Crystal record: Pb3CdSTe3 (Amm2)

Pb3CdSTe3 was derived from Pb3ZnSTe3 (Amm2; itself made from PbTe by substitution) by replacing Zn by Cd.

How was it computed?
r2SCAN: meta-GGA DFT (our DFT code), gave the structure
HSE06: hybrid DFT (VASP), relaxed for itself

Computing times, on virtual CPUs of a shared AMD EPYC server
Method | k-points | One run
r2SCAN (our DFT code) | 6×4×4 | 89 s on 1 CPU
GLLB-SC (GPAW) | 6×4×4 | not given
TASK (VASP) | 6×4×4 | not given
PBEsol0 (VASP) | 4×2×2 | not given
HSE06 (VASP) | 4×2×2 | not given
One run is the wall time to compute the 8-atom cell from scratch, at fixed geometry with those k-points, plus any analysis of its bands, orbitals and charges, which differs between methods. Semilocal runs correct the energies, forces and stresses of HSE06 (VASP) for a coarse k-mesh, and a single run's time leaves them out.

In a related crystal, the mean lattice thermal conductivity at 300 K still moved with a new fit of force constants to other supercells, with denser k-meshes, and a denser mesh of phonons. Spin-orbit coupling is left out of the properties listed below, though the crystal holds Pb and Te. The formation energy's elemental references include the S8 molecule. For the thermal conductivity, force constants were fitted to randomly displaced supercells, with k-meshes of their own, for the phonons' Boltzmann equation with three-phonon, four-phonon and isotope scattering. The crystal is perfect, ordered and at its 0 K volume, and conduction and scattering by electrons are left out. With r2SCAN or PBEsol, half of about 90 measured crystals came within a fifth and nine in ten within a factor of 2, not counting the softest and most anharmonic, for which no value is given. Heat that tunnels between modes is added, by Wigner's formula. A random alloy can conduct several times less than an ordered one, and tens of times less if its masses differ widely. A learned potential lacks long-range dipole forces, and is typically 10 to 25% from DFT. The HSE06 k-mesh is coarse, which can put its gap about 0.05 eV off.

Where are the atoms?
data_Pb3CdSTe3
_symmetry_space_group_name_H-M 'Amm2'
_symmetry_Int_Tables_number 38
_cell_length_a 4.534
_cell_length_b 12.104
_cell_length_c 9.678
_cell_angle_alpha 90
_cell_angle_beta 90
_cell_angle_gamma 90
loop_
_atom_site_label
_atom_site_fract_x
_atom_site_fract_y
_atom_site_fract_z
S1 0.5 0 0.4477
Cd1 0 0 0.8262
Te1 0 0.2761 0.2232
Te2 0.5 0 0.0064
Pb1 0.5 0.2696 0.0003
Pb2 0 0 0.2728

What is known of its stability?
At 0 K, r2SCAN finds no imaginary vibration at the zone centre.

What does the calculation predict?
Property | Method and value
Band gap (eV) | r2SCAN gives 0.97, HSE06 gives 1.13
Formation energy (eV/atom) | r2SCAN gives −0.515, HSE06 gives −0.463
Volume per atom (Å³) | r2SCAN gives 33.19, HSE06 gives 33.07
Mean lattice thermal conductivity at 300 K (W/(m K)) | r2SCAN gives 0.841

In r2SCAN the gap is direct; the valence edge is mainly Te p, Pb s and S p; the conduction edge is mainly Pb p. Local-orbital PBEsol in the program CP2K disagrees on the band gap, giving 0.36 eV. The hybrid PBEsol0 in the program VASP disagrees on the band gap, giving 1.67 eV.